Relaxed structures: CoNi5

Biaxial strain was applied to CoNi5 in the (100) plane. Positive strain is tensile. Indices refer to the conventional cell of the ordered crystal (P2/m). On the cubic axes of the simpler crystal in which Co and Ni aren't told apart, (100) is of the type {211}. The atoms and the rest of the lattice relaxed, so that the only stress is the imposed one.

CoNi5 (P2/m), spin-polarized, relaxed in SOGGA11 (VASP):
{"group": "P2/m", "cell": {"a": 4.429, "b": 2.544, "c": 6.257, "beta": 90.26}, "sites": [["Co", "1a", 0, 0, 0], ["Ni", "1e", 0.5, 0.5, 0], ["Ni", "2m", 0.332, 0, 0.3315], ["Ni", "2n", 0.1661, 0.5, 0.668]]}

CoNi5 (P2/m), +0.5% biaxial strain in the (100) plane, spin-polarized, relaxed in PBEsol (VASP):
{"group": "P2/m", "cell": {"a": 4.231, "b": 2.452, "c": 6.032, "beta": 90.05}, "sites": [["Co", "1a", 0, 0, 0], ["Ni", "1e", 0.5, 0.5, 0], ["Ni", "2m", 0.332, 0, 0.3314], ["Ni", "2n", 0.1666, 0.5, 0.6675]]}

CoNi5 (P2/m), +0.5% biaxial strain in the (100) plane, spin-polarized, relaxed in SOGGA11 (VASP):
{"group": "P2/m", "cell": {"a": 4.412, "b": 2.557, "c": 6.288, "beta": 90.06}, "sites": [["Co", "1a", 0, 0, 0], ["Ni", "1e", 0.5, 0.5, 0], ["Ni", "2m", 0.3319, 0, 0.3311], ["Ni", "2n", 0.1662, 0.5, 0.6683]]}

CoNi5 (P2/m), +1% biaxial strain in the (100) plane, spin-polarized, relaxed in PBEsol (VASP):
{"group": "P2/m", "cell": {"a": 4.215, "b": 2.465, "c": 6.062, "beta": 90.15}, "sites": [["Co", "1a", 0, 0, 0], ["Ni", "1e", 0.5, 0.5, 0], ["Ni", "2m", 0.332, 0, 0.6686], ["Ni", "2n", 0.1666, 0.5, 0.3325]]}

CoNi5 (P2/m), +1% biaxial strain in the (100) plane, spin-polarized, relaxed in SOGGA11 (VASP):
{"group": "P2/m", "cell": {"a": 4.398, "b": 2.57, "c": 6.319, "beta": 90.12}, "sites": [["Co", "1a", 0, 0, 0], ["Ni", "1e", 0.5, 0.5, 0], ["Ni", "2m", 0.3319, 0, 0.669], ["Ni", "2n", 0.1662, 0.5, 0.3317]]}

CoNi5 (P2/m), +1.5% biaxial strain in the (100) plane, spin-polarized, relaxed in PBEsol (VASP):
{"group": "P2/m", "cell": {"a": 4.2, "b": 2.477, "c": 6.092, "beta": 90.36}, "sites": [["Co", "1a", 0, 0, 0], ["Ni", "1e", 0.5, 0.5, 0], ["Ni", "2m", 0.332, 0, 0.6686], ["Ni", "2n", 0.1667, 0.5, 0.3325]]}

CoNi5 (P2/m), +1.5% biaxial strain in the (100) plane, spin-polarized, relaxed in SOGGA11 (VASP):
{"group": "P2/m", "cell": {"a": 4.384, "b": 2.583, "c": 6.35, "beta": 90.32}, "sites": [["Co", "1a", 0, 0, 0], ["Ni", "1e", 0.5, 0.5, 0], ["Ni", "2m", 0.3319, 0, 0.669], ["Ni", "2n", 0.1663, 0.5, 0.3317]]}

CoNi5 (P2/m), +1.5% biaxial strain in the (100) plane, other dimensions held, spin-polarized, relaxed in PBEsol (VASP):
{"group": "P2/m", "cell": {"a": 4.247, "b": 2.477, "c": 6.092, "beta": 90.25}, "sites": [["Co", "1a", 0, 0, 0], ["Ni", "1e", 0.5, 0.5, 0], ["Ni", "2m", 0.3321, 0, 0.3313], ["Ni", "2n", 0.1664, 0.5, 0.6676]]}

CoNi5 (P2/m), +1.5% biaxial strain in the (100) plane, other dimensions held, spin-polarized, relaxed in SOGGA11 (VASP):
{"group": "P2/m", "cell": {"a": 4.429, "b": 2.583, "c": 6.35, "beta": 90.27}, "sites": [["Co", "1a", 0, 0, 0], ["Ni", "1e", 0.5, 0.5, 0], ["Ni", "2m", 0.332, 0, 0.3309], ["Ni", "2n", 0.1661, 0.5, 0.6682]]}
